BaAcGaO4 (I4mm)

This crystal was modelled from SrAcAlO4 (I4mm) by replacing Al by Ga, then replacing Sr by Ba.

How was it computed?
Structure relaxed by r2SCAN in our DFT code. Also run on that structure: the hybrid HSE06 (VASP) and the hybrid HISS+SOC (our DFT code). Relaxed separately: PBEsol (our DFT code).

Computing times, on virtual CPUs of a shared AMD EPYC server
Method | k-points | One run
r2SCAN (our DFT code) | 6×6×6 | 56 s on 1 CPU
PBEsol (our DFT code) | 6×6×6 | 46 s on 1 CPU
r2SCAN+D3(BJ) (our DFT code) | 6×6×6 | 33 s on 1 CPU
TASK (VASP) | 6×6×6 | not given
HSE06 (VASP) | 4×4×4 | not given
HISS+SOC (our DFT code) | 4×4×4 | 11 min on 4 CPUs
HSE06+BSE (VASP) | 6×6×6 | not given
One run is the wall time to compute the 7-atom cell from scratch, at fixed geometry with those k-points, plus any analysis of its bands, orbitals and charges, which differs between methods. The time of a method with +BSE in its name includes its semilocal bands and screening, but not the run whose gap it borrows.

A static permittivity above about 25 can be sensitive to the pseudopotential for Ba. Programs then differ by 10 to 40%, and two that agree can share an error. HISS is a doubly range-separated hybrid on PBE, with exact exchange only at middle range.

Where are the atoms?
Tetragonal, I4mm (No. 107), with a = 3.964 Å, c = 13.117 Å
O 2a (0, 0, 0.7982), 2a (0, 0, 0.4792), 4b (0, 1/2, 0.1482)
Ga 2a (0, 0, 0.6347)
Ba 2a (0, 0, 0.9975)
Ac 2a (0, 0, 0.2795)

Ga has 6 O at 1.99 to 2.14 Å.

What does the calculation predict?
Property | Method and value
Band gap (eV) | r2SCAN gives 3.48, HSE06 gives 4.46, PBEsol gives 2.93, HISS+SOC gives 5.03
Formation energy (eV/atom) | r2SCAN gives −2.917, PBEsol gives −2.741
Volume per atom (Å³) | r2SCAN gives 14.72, PBEsol gives 14.45
Mean static permittivity | r2SCAN gives 24.7, PBEsol gives 26.7
Bulk modulus (GPa) | PBEsol gives 136
Harmonic-mean electron mass (m_e) | r2SCAN gives 0.526, PBEsol gives 0.513
Harmonic-mean hole mass (m_e) | r2SCAN gives 1.31, PBEsol gives 1.24
Mean electronic permittivity | r2SCAN gives 4.30, PBEsol gives 4.73
Shear modulus (GPa) | PBEsol gives 62
Debye temperature from elasticity (K) | PBEsol gives 375

In r2SCAN the gap is indirect; the valence edge is mainly O p; the conduction edge is mainly Ac d and Ba d. Excitons were added by the Bethe-Salpeter equation (HSE06+BSE, in VASP), on PBEsol bands moved rigidly to the gap of HSE06. The equation's k-mesh and limited bands can put its refractive index 5% off, or 10% near the absorption edge. HSE06's gap is often 1 to 3 eV too narrow in a wide-gap crystal, and about 1 eV in a thin film, which puts the excitons too low by as much, and an index up to 15% too high. In HSE06+BSE, the mean refractive index at 589 nm is 2.21.

What is known of its stability?
At 0 K, r2SCAN finds no imaginary vibration at the zone centre.